Crystal record: MgCd3HgSe5 (R3m)

MgCd3HgSe5 was built from MgCd3HgTe5 (R3m; itself made from CdTe by substitution) by replacing Te by Se.

r2SCAN: meta-GGA DFT (our DFT code), gave the structure
HSE06: hybrid DFT (our DFT code), at the r2SCAN geometry

Computing times, on virtual CPUs of a shared AMD EPYC server
Method | k-points | One run
r2SCAN (our DFT code) | 7×7×7 | 2.5 min on 2 CPUs
TASK (VASP) | 7×7×7 | not given
HSE06 (our DFT code) | 4×4×4 | 82 s on 4 CPUs
r2SCAN0 (our DFT code) | 4×4×4 | 88 s on 6 CPUs
One run is the wall time to compute the 10-atom cell from scratch, at fixed geometry with those k-points, plus any analysis of its bands, orbitals and charges, which differs between methods.

Spin-orbit coupling is left out of the properties listed below, though the crystal holds Hg. For the thermal conductivity, force constants were fitted to randomly displaced supercells, with k-meshes of their own, for the phonons' Boltzmann equation with three-phonon, four-phonon and isotope scattering. The crystal is perfect, ordered and at its 0 K volume, and conduction and scattering by electrons are left out. With r2SCAN or PBEsol, half of about 90 measured crystals came within a fifth and nine in ten within a factor of 2, not counting the softest and most anharmonic, for which no value is given. Heat that tunnels between modes is added, by Wigner's formula. A random alloy can conduct several times less than an ordered one, and tens of times less if its masses differ widely. A learned potential lacks long-range dipole forces, and is typically 10 to 25% from DFT.

The crystal is trigonal (R3m). Its primitive cell in POSCAR format:
MgCd3HgSe5
1.0
4.3214 0 0
-2.1607 -3.7424 0
0 2.495 -17.6057
Mg Cd Se Hg
1 3 5 1
Direct
0.5994 0.1988 0.7983
0.9986 0.9972 0.9958
0.8006 0.6012 0.4017
0.2014 0.4028 0.6042
0.0488 0.0977 0.1465
0.4504 0.9009 0.3513
0.8509 0.7018 0.5528
0.2518 0.5035 0.7553
0.6482 0.2964 0.9446
0.3999 0.7997 0.1996

Band gap (eV): r2SCAN gives 0.65, HSE06 gives 1.10
Formation energy (eV/atom): r2SCAN gives −0.798
Volume per atom (Å³): r2SCAN gives 28.47
Mean lattice thermal conductivity at 300 K (W/(m K)): r2SCAN gives 1.75

In r2SCAN the gap is direct; the valence edge is mainly Se p; the conduction edge is mainly Cd s, Hg s and Se s. r2SCAN0 typically makes a semiconductor's gap 0.7 eV too wide. The hybrid r2SCAN0 in our DFT code disagrees on the band gap, giving 1.95 eV. Local-orbital LDA in the program CP2K disagrees on the band gap, giving 0.10 eV.

At 0 K, r2SCAN finds no imaginary vibration at the zone centre.